Relaxed structures: BiAlO3

The amount of Hf in BiAlO3 was varied, by putting it in place of one Bi atom in cells of 40 and 20 atoms. In each cell the atoms and the lattice relaxed.

Hf substituting for Bi in BiAlO3 (R3c), 12.5% Hf, relaxed in r2SCAN (VASP):
{"group": "R3", "cell": {"a": 10.685, "c": 13.236}, "sites": [["Al", "3a", 0, 0, 0.2163], ["Al", "3a", 0, 0, 0.7211], ["Al", "9b", 0.0026, 0.5009, 0.2165], ["Al", "9b", 0.1685, 0.8306, 0.0503], ["Bi", "3a", 0, 0, 0.9874], ["Bi", "9b", 0.0019, 0.5028, 0.9831], ["Bi", "9b", 0.1619, 0.8258, 0.8199], ["Hf", "3a", 0, 0, 0.502], ["O", "9b", 0.0011, 0.1986, 0.4608], ["O", "9b", 0.0024, 0.2788, 0.9597], ["O", "9b", 0.0042, 0.7718, 0.9569], ["O", "9b", 0.0049, 0.7281, 0.4578], ["O", "9b", 0.0518, 0.897, 0.6206], ["O", "9b", 0.0618, 0.165, 0.1238], ["O", "9b", 0.1703, 0.1073, 0.2896], ["O", "9b", 0.1748, 0.0613, 0.7906]]}

Hf substituting for Bi in BiAlO3 (R3c), 12.5% Hf, relaxed in PBEsol (VASP):
{"group": "R3", "cell": {"a": 10.678, "c": 13.177}, "sites": [["Al", "3a", 0, 0, 0.2161], ["Al", "3a", 0, 0, 0.7215], ["Al", "9b", 0.0024, 0.5008, 0.2164], ["Al", "9b", 0.1686, 0.8309, 0.0502], ["Bi", "3a", 0, 0, 0.9845], ["Bi", "9b", 0.0022, 0.5031, 0.9807], ["Bi", "9b", 0.1628, 0.8262, 0.8173], ["Hf", "3a", 0, 0, 0.501], ["O", "9b", 0.0009, 0.1973, 0.4617], ["O", "9b", 0.0019, 0.2804, 0.9607], ["O", "9b", 0.0038, 0.7738, 0.9581], ["O", "9b", 0.0046, 0.7266, 0.4587], ["O", "9b", 0.0502, 0.8957, 0.621], ["O", "9b", 0.06, 0.1654, 0.1247], ["O", "9b", 0.1705, 0.1087, 0.2901], ["O", "9b", 0.1747, 0.0594, 0.7913]]}

Hf substituting for Bi in BiAlO3 (R3c), 25% Hf, relaxed in r2SCAN (VASP):
20
Lattice="2.6545 4.5978 0 2.6545 -4.5978 0 -2.6545 1.5326 -8.9106" pbc="T T T"
Bi 2.655 1.533 -8.499
O 1.423 -0.509 -8.357
O -0.27 1.487 -8.357
O 1.502 3.62 -8.357
Al 0 3.065 -7.354
Bi 0 0 -6.534
O 1.256 -2.094 -6.113
O 1.185 2.134 -6.113
O 0.214 4.557 -6.113
Al 2.655 1.533 -5.158
Bi 2.655 -1.533 -4.274
O 1.392 -3.576 -3.828
O 1.516 0.582 -3.828
O 2.4 2.994 -3.828
Al 0 0 -2.837
Hf 2.655 1.533 -2.264
O 1.025 -1.304 -1.719
O 3.667 -0.236 -1.719
O 0.617 1.54 -1.719
Al 2.655 -1.533 -0.703

Hf substituting for Bi in BiAlO3 (R3c), 25% Hf, relaxed in PBEsol (VASP):
20
Lattice="2.6534 4.5958 0 2.6534 -4.5958 0 -2.6534 1.5319 -8.8662" pbc="T T T"
Bi 2.653 1.532 -8.44
O 1.428 -0.502 -8.328
O -0.279 1.487 -8.328
O 1.505 3.611 -8.328
Al 0 3.064 -7.324
Bi 0 0 -6.479
O 1.249 -2.093 -6.1
O 1.188 2.129 -6.1
O 0.216 4.56 -6.1
Al 2.653 1.532 -5.13
Bi 2.653 -1.532 -4.235
O 1.389 -3.569 -3.808
O 1.521 0.581 -3.808
O 2.396 2.988 -3.808
Al 0 0 -2.819
Hf 2.653 1.532 -2.232
O 1.018 -1.296 -1.708
O 3.675 -0.234 -1.708
O 0.613 1.53 -1.708
Al 2.653 -1.532 -0.694
